Ru2IrAg (C2/m)

The starting structure is that of RuIr (R-3m), with half of the Ir replaced by Ag in one ordered arrangement.

VASP relaxed the cell in PBE, with PBE PAW potentials (Ru_pv, Ag, Ir), a 450 eV cutoff, Gaussian smearing of 0.1 eV. A copy was also relaxed with the machine-learned potential SevenNet-0.

Computing times, on virtual CPUs of a shared server
Method | k-points | One run
PBE (VASP) | 13×13×7 | 1.9 min on 2 CPUs
r2SCAN (VASP) | 13×13×7 | 7.7 min on 2 CPUs
SevenNet-0 | n/a | under 1 s on 1 CPU
One run is the wall time to compute the 4-atom cell from scratch, at fixed geometry with those k-points, plus any analysis of its bands, orbitals and charges, which differs between methods.

The plasma energy is the unscreened one, from the bands' slopes on the Fermi surface, which was sampled on a fine grid of its own, and not on the k-mesh. It is not the plasmon's energy, which is shifted by transitions between bands. Among metals that have been measured, Drude fits to optical data mostly come within 10% of such values for simple and noble metals. They are up to about 40% lower for transition metals and their compounds, and lower still for strongly correlated ones. The mean over directions is a root mean square. Spin-orbit coupling can matter with Ir: in tests on metals with 5d elements, it lowered the plasma energy by 5% typically and 17% at most. The product ρλ of resistivity and mean free path follows from the Fermi surface alone, which was sampled on a fine grid of its own, and not on the k-mesh. It assumes one mean free path λ for all electrons, and gives neither ρ nor λ by itself. The smaller it is, the less resistivity a thin film's or wire's surfaces add. As a guide to real films it is rough: among metals that have been measured, fits to resistivity against thickness match it for some, and are larger for most, at times tenfold. The mean over directions is a harmonic one. Spin-orbit coupling can matter with Ir: in tests on W and Pt, it raised ρλ by 10 to 25%.

{"space_group": "C2/m (No. 12)", "abc_angstrom": [9.144, 2.746, 4.806], "angles": [90, 99.64, 90], "sites": [["Ru", "4i", 0.7413, 0, 0.2305], ["Ag", "2d", 0, 0.5, 0.5], ["Ir", "2a", 0, 0, 0]]}

Property | PBE | SevenNet-0
Formation energy (eV/atom) | 0.391 | 0.443
Volume per atom (Å³) | 14.87 | 15.38
Drude plasma energy (mean over directions), in eV | 5.17 | n/a
Resistivity times mean free path, ρλ (mean over directions), in 10⁻¹⁶ Ω m² | 6.70 | n/a

It has no band gap in PBE, and the states at the Fermi level are mainly Ru d and Ir d.

At 0 K, SevenNet-0 finds it unstable, with imaginary vibration in a supercell of 32 atoms (down to 33i cm⁻¹). In PBE it is unstable against its elements.